Relaxed structures: NiIr

In NiIr at 1.5 GPa, every Ir atom was replaced by Mn, Ru, Pd or Pt. Each began in the structure of NiIr, and the atoms and the lattice relaxed at 1.5 GPa within its symmetry.

NiMn (Pm-3m), at 1.5 GPa, spin-polarized, relaxed in PBEsol:
{"group": "Pm-3m", "cell": {"a": 2.861}, "sites": [["Mn", "1b", 0.5, 0.5, 0.5], ["Ni", "1a", 0, 0, 0]]}
